Crystal record: HfGeSiSe6 (P2)

HfGeSiSe6 was built from SnGeSiO6 (P2; itself made from SiO2 by substitution) by replacing Sn by Hf, then replacing O by Se.

The geometry is from PBE (VASP, 520 eV cutoff) under symmetry constraints. Single-point runs followed with the hybrid HSE06@PBE (GPAW) and SCAN (VASP). Values from the machine-learned potential MACE-MPA-0 follow a separate relaxation.

Computing times, on virtual CPUs of a shared server
Method | k-points | One run
PBE (VASP) | 4×3×4 | not given
SCAN (VASP) | 4×3×4 | not given
HSE06@PBE (GPAW) | 2×2×2 | 1.8 min on 4 CPUs
MACE-MPA-0 | n/a | under 1 s on 1 CPU
One run is the wall time to compute the 9-atom cell from scratch, at fixed geometry with those k-points, plus any analysis of its bands, orbitals and charges, which differs between methods.

A machine-learned potential finds that this structure, once disturbed, distorts and gains at least 110 meV per atom. In PBE, the valence edge lies off the points of symmetry and was only roughly located, which at times puts the hole mass 10% or more off.

The crystal is monoclinic (P2). Its primitive cell in POSCAR format:
HfGeSiSe6
1.0
7.282 0 0.1033
0 7.8677 0
-3.5408 0 5.9675
Se Si Ge Hf
6 1 1 1
Direct
0.7989 0.5072 0.6422
0.1875 0.1685 0.852
0.6605 0.8206 0.831
0.2011 0.5072 0.3578
0.8125 0.1685 0.148
0.3395 0.8206 0.169
0.5 0.6735 0.5
0.5 0.9942 0
0 0.3396 0.5

Hf has 4 Se at 2.51 Å; Si has 4 Se at 2.30 Å; Ge has 4 Se at 2.41 to 2.44 Å.

At 0 K, MACE-MPA-0 finds it unstable, with imaginary vibration at the zone centre (down to 47i cm⁻¹).

Band gap (eV): PBE gives 0.69, HSE06@PBE gives 1.48, SCAN gives 0.93
Formation energy (eV/atom): PBE gives −0.356, MACE-MPA-0 gives −0.361
Volume per atom (Å³): PBE gives 38.31, MACE-MPA-0 gives 38.82
Harmonic-mean electron mass (m_e): PBE gives 0.494
Harmonic-mean hole mass (m_e): PBE gives 1.03

In PBE the gap is nearly direct; the valence edge is mainly Se p; the conduction edge is mainly Se p and Hf d.